Relaxed structures: Mo2Se3Te

Biaxial strain was applied to Mo2Se3Te in the (010) plane. Positive strain is tensile. Indices refer to the conventional cell of the ordered crystal (Imm2). On the hexagonal axes of the simpler crystal in which Se and Te aren't told apart, (010) is of the type {0001}. The atoms and the rest of the lattice relaxed, so that the only stress is the imposed one.

Mo2Se3Te (Imm2), relaxed in r2SCAN+D3(BJ) (VASP):
{"group": "Imm2", "cell": {"a": 3.359, "b": 26.711, "c": 5.811}, "sites": [["Mo", "2a", 0, 0, 0.3432], ["Mo", "2b", 0, 0.5, 0.3247], ["Mo", "4d", 0, 0.2502, 0.6661], ["Se", "4d", 0, 0.0623, 0.6686], ["Se", "4d", 0, 0.1886, 0.334], ["Se", "4d", 0, 0.3114, 0.3314], ["Te", "4d", 0, 0.4312, 0.6658]]}

Mo2Se3Te (Imm2), relaxed in rev-vdW-DF2 (VASP):
{"group": "Imm2", "cell": {"a": 3.361, "b": 26.73, "c": 5.81}, "sites": [["Mo", "2a", 0, 0, 0.6752], ["Mo", "2b", 0, 0.5, 0.6572], ["Mo", "4d", 0, 0.2497, 0.3337], ["Se", "4d", 0, 0.1879, 0.6686], ["Se", "4d", 0, 0.3121, 0.6657], ["Se", "4d", 0, 0.437, 0.3316], ["Te", "4d", 0, 0.0695, 0.3342]]}

Mo2Se3Te (Imm2), -3% biaxial strain in the (010) plane, relaxed in r2SCAN+D3(BJ) (VASP):
{"group": "Imm2", "cell": {"a": 3.259, "b": 27.123, "c": 5.636}, "sites": [["Mo", "2a", 0, 0, 0.6594], ["Mo", "2b", 0, 0.5, 0.6727], ["Mo", "4d", 0, 0.2502, 0.3338], ["Se", "4d", 0, 0.0624, 0.3316], ["Se", "4d", 0, 0.1883, 0.666], ["Se", "4d", 0, 0.3117, 0.6686], ["Te", "4d", 0, 0.4304, 0.3339]]}

Mo2Se3Te (Imm2), -3% biaxial strain in the (010) plane, relaxed in rev-vdW-DF2 (VASP):
{"group": "Imm2", "cell": {"a": 3.26, "b": 27.159, "c": 5.636}, "sites": [["Mo", "2a", 0, 0, 0.6599], ["Mo", "2b", 0, 0.5, 0.6726], ["Mo", "4d", 0, 0.2503, 0.3337], ["Se", "4d", 0, 0.0631, 0.3318], ["Se", "4d", 0, 0.1876, 0.6657], ["Se", "4d", 0, 0.3124, 0.6686], ["Te", "4d", 0, 0.4297, 0.3339]]}

Mo2Se3Te (Imm2), -1.5% biaxial strain in the (010) plane, relaxed in r2SCAN+D3(BJ) (VASP):
{"group": "Imm2", "cell": {"a": 3.309, "b": 26.918, "c": 5.723}, "sites": [["Mo", "2a", 0, 0, 0.3419], ["Mo", "2b", 0, 0.5, 0.326], ["Mo", "4d", 0, 0.2502, 0.6661], ["Se", "4d", 0, 0.0623, 0.6686], ["Se", "4d", 0, 0.1885, 0.334], ["Se", "4d", 0, 0.3115, 0.3314], ["Te", "4d", 0, 0.4308, 0.6659]]}

Mo2Se3Te (Imm2), -1.5% biaxial strain in the (010) plane, relaxed in rev-vdW-DF2 (VASP):
{"group": "Imm2", "cell": {"a": 3.31, "b": 26.946, "c": 5.723}, "sites": [["Mo", "2a", 0, 0, 0.3414], ["Mo", "2b", 0, 0.5, 0.326], ["Mo", "4d", 0, 0.2503, 0.6664], ["Se", "4d", 0, 0.063, 0.6682], ["Se", "4d", 0, 0.1878, 0.3344], ["Se", "4d", 0, 0.3122, 0.3315], ["Te", "4d", 0, 0.4301, 0.6659]]}

Mo2Se3Te (Imm2), +1.5% biaxial strain in the (010) plane, relaxed in r2SCAN+D3(BJ) (VASP):
{"group": "Imm2", "cell": {"a": 3.41, "b": 26.53, "c": 5.898}, "sites": [["Mo", "2a", 0, 0, 0.6765], ["Mo", "2b", 0, 0.5, 0.6558], ["Mo", "4d", 0, 0.2497, 0.3338], ["Se", "4d", 0, 0.1888, 0.6685], ["Se", "4d", 0, 0.3112, 0.6659], ["Se", "4d", 0, 0.4378, 0.3314], ["Te", "4d", 0, 0.0684, 0.3344]]}

Mo2Se3Te (Imm2), +1.5% biaxial strain in the (010) plane, relaxed in rev-vdW-DF2 (VASP):
{"group": "Imm2", "cell": {"a": 3.411, "b": 26.519, "c": 5.897}, "sites": [["Mo", "2a", 0, 0, 0.656], ["Mo", "2b", 0, 0.5, 0.6764], ["Mo", "4d", 0, 0.2503, 0.3337], ["Se", "4d", 0, 0.0629, 0.3315], ["Se", "4d", 0, 0.188, 0.6657], ["Se", "4d", 0, 0.3119, 0.6686], ["Te", "4d", 0, 0.4308, 0.3343]]}

Mo2Se3Te (Imm2), +3% biaxial strain in the (010) plane, relaxed in r2SCAN+D3(BJ) (VASP):
{"group": "Imm2", "cell": {"a": 3.46, "b": 26.347, "c": 5.985}, "sites": [["Mo", "2a", 0, 0, 0.3453], ["Mo", "2b", 0, 0.5, 0.3224], ["Mo", "4d", 0, 0.2502, 0.6663], ["Se", "4d", 0, 0.0621, 0.6686], ["Se", "4d", 0, 0.1889, 0.3341], ["Se", "4d", 0, 0.311, 0.3316], ["Te", "4d", 0, 0.432, 0.6656]]}

Mo2Se3Te (Imm2), +3% biaxial strain in the (010) plane, relaxed in rev-vdW-DF2 (VASP):
{"group": "Imm2", "cell": {"a": 3.462, "b": 26.316, "c": 5.984}, "sites": [["Mo", "2a", 0, 0, 0.655], ["Mo", "2b", 0, 0.5, 0.6775], ["Mo", "4d", 0, 0.2503, 0.3337], ["Se", "4d", 0, 0.0629, 0.3315], ["Se", "4d", 0, 0.1882, 0.6658], ["Se", "4d", 0, 0.3118, 0.6685], ["Te", "4d", 0, 0.4312, 0.3343]]}

Mo2Se3Te (Imm2), +3% biaxial strain in the (010) plane, other dimensions held, relaxed in r2SCAN+D3(BJ) (VASP):
{"group": "Imm2", "cell": {"a": 3.46, "b": 26.72, "c": 5.985}, "sites": [["Mo", "2a", 0, 0, 0.3451], ["Mo", "2b", 0, 0.5, 0.3227], ["Mo", "4d", 0, 0.2502, 0.6662], ["Se", "4d", 0, 0.0612, 0.6687], ["Se", "4d", 0, 0.1897, 0.3339], ["Se", "4d", 0, 0.3103, 0.3317], ["Te", "4d", 0, 0.4328, 0.6656]]}

Mo2Se3Te (Imm2), +3% biaxial strain in the (010) plane, other dimensions held, relaxed in rev-vdW-DF2 (VASP):
{"group": "Imm2", "cell": {"a": 3.462, "b": 26.731, "c": 5.984}, "sites": [["Mo", "2a", 0, 0, 0.6551], ["Mo", "2b", 0, 0.5, 0.6771], ["Mo", "4d", 0, 0.2502, 0.3338], ["Se", "4d", 0, 0.0619, 0.3314], ["Se", "4d", 0, 0.189, 0.666], ["Se", "4d", 0, 0.3109, 0.6684], ["Te", "4d", 0, 0.4321, 0.3342]]}
